Computed properties of Sc2AsS (R-3m)

The starting structure is a calculated one from the Alexandria database (agm005665164).

Our DFT code relaxed the cell in r2SCAN, with our DFT code's soft PAW datasets, plane waves to 500 eV, Gaussian smearing of 0.1 eV. A copy was also relaxed with PBEsol (our DFT code).

Computing times, on virtual CPUs of a shared AMD EPYC server
Method | k-points | One run
r2SCAN (our DFT code) | 12×12×12 | 30 s on 1 CPU
PBEsol (our DFT code) | 12×12×12 | 24 s on 1 CPU
LAK (VASP) | 12×12×12 | not given
TM (VASP) | 12×12×12 | not given
HSE06 (our DFT code) | 10×10×10 | 32 s on 6 CPUs
One run is the wall time to compute the 4-atom cell from scratch, at fixed geometry with those k-points, plus any analysis of its bands, orbitals and charges, which differs between methods.

The formation energy's elemental references include the S8 molecule. The plasma energy is the unscreened one, from the bands' slopes on the Fermi surface, which was sampled on a fine grid of its own, and not on the k-mesh. It is not the plasmon's energy, which is shifted by transitions between bands. Among metals that have been measured, Drude fits to optical data mostly come within 10% of such values for simple and noble metals. They are up to about 40% lower for transition metals and their compounds, and lower still for strongly correlated ones. The mean over directions is a root mean square. The resistivity is only the part that phonons cause in a perfect, ordered crystal, by the Boltzmann equation with harmonic phonons and no thermal expansion. In tests, half of 74 compounds measured 1.1 to 2 times r2SCAN's value, or 1.2 to 2.1 times PBEsol's, in part from their defects. A quarter measured more, carbides often several times as much, and a few about a third less than was computed. The mean over directions is the inverse of the mean conductivity, and is near a polycrystal's value.

The crystal is trigonal (R-3m). Its primitive cell in JSON:
{"lattice_angstrom": [[1.8916, 3.2764, 0.0], [-1.8916, 3.2764, 0.0], [0.0, -2.1843, 6.1727]], "species": ["S", "Sc", "Sc", "As"], "fractional": [[0.5, 0.5, 0.5], [0.2496, 0.2496, 0.7488], [0.7504, 0.7504, 0.2512], [0.0, 0.0, 0.0]]}

Property | Method and value
Formation energy (eV/atom) | r2SCAN gives −1.904, PBEsol gives −1.737
Volume per atom (Å³) | r2SCAN gives 19.13, PBEsol gives 18.44
Resistivity from phonons at 300 K (mean over directions), in μΩ cm | r2SCAN gives 18.5, PBEsol gives 18.4
Drude plasma energy (mean over directions), in eV | r2SCAN gives 4.96, PBEsol gives 4.96

It has no band gap in r2SCAN, and the states at the Fermi level are mainly Sc d. It has none in HSE06 either.

At 0 K, r2SCAN finds no imaginary vibration in a supercell of 256 atoms.